Relaxed structures: TaNbCrFe

Films of TaNbCrFe with (110) faces were cut to different thicknesses. Each has the bulk's composition, and bare surfaces. The in-plane lattice was held at the bulk's, and all atoms relaxed.

TaNbCrFe (P4mm), spin-polarized, relaxed in PBEsol:
{"group": "P4mm", "cell": {"a": 3.044, "c": 6.059}, "sites": [["Cr", "1b", 0.5, 0.5, 0.2502], ["Fe", "1b", 0.5, 0.5, 0.7509], ["Nb", "1a", 0, 0, 0.4985], ["Ta", "1a", 0, 0, 0]]}

The (110) surface of TaNbCrFe (P4mm), 4.3 Å film, spin-polarized, relaxed in r2SCAN:
8
Lattice="6.1062 0 0 0 4.3667 0 0 0 15.1521" pbc="T T F"
Nb 3.059 2.183 6.406
Ta 0.017 2.183 6.46
Fe 1.518 0 6.722
Cr 4.567 0 6.653
Fe 1.518 2.183 8.43
Cr 4.567 2.183 8.499
Ta 0.017 0 8.692
Nb 3.059 0 8.746

The (110) surface of TaNbCrFe (P4mm), 4.3 Å film, spin-polarized, relaxed in PBEsol:
8
Lattice="6.0586 0 0 0 4.3043 0 0 0 15.1521" pbc="T T F"
Ta 0.02 2.152 6.495
Nb 3.027 2.152 6.462
Cr 4.53 0 6.714
Fe 1.514 0 6.771
Fe 1.514 2.152 8.381
Cr 4.53 2.152 8.438
Ta 0.02 0 8.657
Nb 3.027 0 8.69

The (110) surface of TaNbCrFe (P4mm), 6.5 Å film, spin-polarized, relaxed in r2SCAN:
12
Lattice="6.1062 0 0 0 4.3667 0 0 0 17.3043" pbc="T T F"
Nb 3.071 2.183 6.384
Cr 4.572 0 6.515
Ta 6.1 2.183 6.47
Fe 1.522 0 6.619
Ta 0.021 0 8.652
Nb 3.033 0 8.652
Fe 1.527 2.183 8.652
Cr 4.585 2.183 8.652
Fe 1.522 0 10.685
Cr 4.572 0 10.79
Ta 6.1 2.183 10.835
Nb 3.071 2.183 10.92

The (110) surface of TaNbCrFe (P4mm), 6.5 Å film, spin-polarized, relaxed in PBEsol:
12
Lattice="6.0586 0 0 0 4.3043 0 0 0 17.3043" pbc="T T F"
Nb 3.051 2.152 6.435
Ta 0.014 2.152 6.496
Cr 4.529 0 6.589
Fe 1.511 0 6.698
Ta 0.007 0 8.652
Nb 3.016 0 8.652
Fe 1.498 2.152 8.652
Cr 4.54 2.152 8.652
Fe 1.511 0 10.607
Cr 4.529 0 10.715
Ta 0.014 2.152 10.808
Nb 3.051 2.152 10.869

The (110) surface of TaNbCrFe (P4mm), 8.6 Å film, spin-polarized, relaxed in r2SCAN:
16
Lattice="6.1062 0 0 0 4.3667 0 0 0 19.4564" pbc="T T F"
Nb 3.075 2.183 6.386
Cr 4.578 0 6.492
Ta 6.102 2.183 6.474
Fe 1.52 0 6.603
Nb 3.048 0 8.645
Fe 1.522 2.183 8.605
Cr 4.58 2.183 8.581
Ta 0.005 0 8.657
Ta 0.005 2.183 10.799
Nb 3.048 2.183 10.812
Fe 1.522 0 10.852
Cr 4.58 0 10.875
Fe 1.52 2.183 12.854
Ta 6.102 0 12.983
Cr 4.578 2.183 12.964
Nb 3.075 0 13.071

The (110) surface of TaNbCrFe (P4mm), 8.6 Å film, spin-polarized, relaxed in PBEsol:
16
Lattice="6.0586 0 0 0 4.3043 0 0 0 19.4564" pbc="T T F"
Nb 3.059 2.152 6.449
Ta 0.006 2.152 6.514
Cr 4.538 0 6.59
Fe 1.509 0 6.717
Nb 3.024 0 8.641
Fe 1.506 2.152 8.64
Cr 4.538 2.152 8.61
Ta 0.002 0 8.655
Fe 1.506 0 10.816
Cr 4.538 0 10.847
Ta 0.002 2.152 10.801
Nb 3.024 2.152 10.815
Fe 1.509 2.152 12.74
Ta 0.006 0 12.943
Cr 4.538 2.152 12.866
Nb 3.059 0 13.007
